Relaxed structures: MnFePd3Ni3

A uniaxial stress strained MnFePd3Ni3 along [110]. Positive strain is tensile. The atoms and the rest of the lattice relaxed, so that the only stress is the imposed one.

MnFePd3Ni3 (P-4m2), spin-polarized, relaxed in PBE (VASP):
{"group": "P-4m2", "cell": {"a": 3.732, "c": 7.546}, "sites": [["Fe", "1d", 0, 0, 0.5], ["Mn", "1a", 0, 0, 0], ["Ni", "1b", 0.5, 0.5, 0], ["Ni", "2g", 0, 0.5, 0.7546], ["Pd", "1c", 0.5, 0.5, 0.5], ["Pd", "2g", 0, 0.5, 0.2428]]}

MnFePd3Ni3 (P-4m2), -0.5% uniaxial strain along [110], spin-polarized, relaxed in PBE (VASP):
{"group": "C222", "cell": {"a": 5.251, "b": 5.278, "c": 7.567}, "sites": [["Fe", "2d", 0, 0, 0.5], ["Mn", "2a", 0, 0, 0], ["Ni", "2b", 0, 0.5, 0], ["Ni", "4k", 0.25, 0.25, 0.7547], ["Pd", "2c", 0, 0.5, 0.5], ["Pd", "4k", 0.25, 0.25, 0.2428]]}

MnFePd3Ni3 (P-4m2), +0.5% uniaxial strain along [110], spin-polarized, relaxed in PBE (VASP):
{"group": "C222", "cell": {"a": 5.277, "b": 5.304, "c": 7.524}, "sites": [["Fe", "2d", 0, 0, 0.5], ["Mn", "2a", 0, 0, 0], ["Ni", "2b", 0, 0.5, 0], ["Ni", "4k", 0.25, 0.25, 0.2454], ["Pd", "2c", 0, 0.5, 0.5], ["Pd", "4k", 0.25, 0.25, 0.7573]]}

MnFePd3Ni3 (P-4m2), +1% uniaxial strain along [110], spin-polarized, relaxed in PBE (VASP):
{"group": "C222", "cell": {"a": 5.277, "b": 5.33, "c": 7.503}, "sites": [["Fe", "2d", 0, 0, 0.5], ["Mn", "2a", 0, 0, 0], ["Ni", "2b", 0, 0.5, 0], ["Ni", "4k", 0.25, 0.25, 0.2454], ["Pd", "2c", 0, 0.5, 0.5], ["Pd", "4k", 0.25, 0.25, 0.7573]]}

MnFePd3Ni3 (P-4m2), +1% uniaxial strain along [110], other dimensions held, spin-polarized, relaxed in PBE (VASP):
{"group": "C222", "cell": {"a": 5.278, "b": 5.33, "c": 7.546}, "sites": [["Fe", "2d", 0, 0, 0.5], ["Mn", "2a", 0, 0, 0], ["Ni", "2b", 0, 0.5, 0], ["Ni", "4k", 0.25, 0.25, 0.2455], ["Pd", "2c", 0, 0.5, 0.5], ["Pd", "4k", 0.25, 0.25, 0.7572]]}
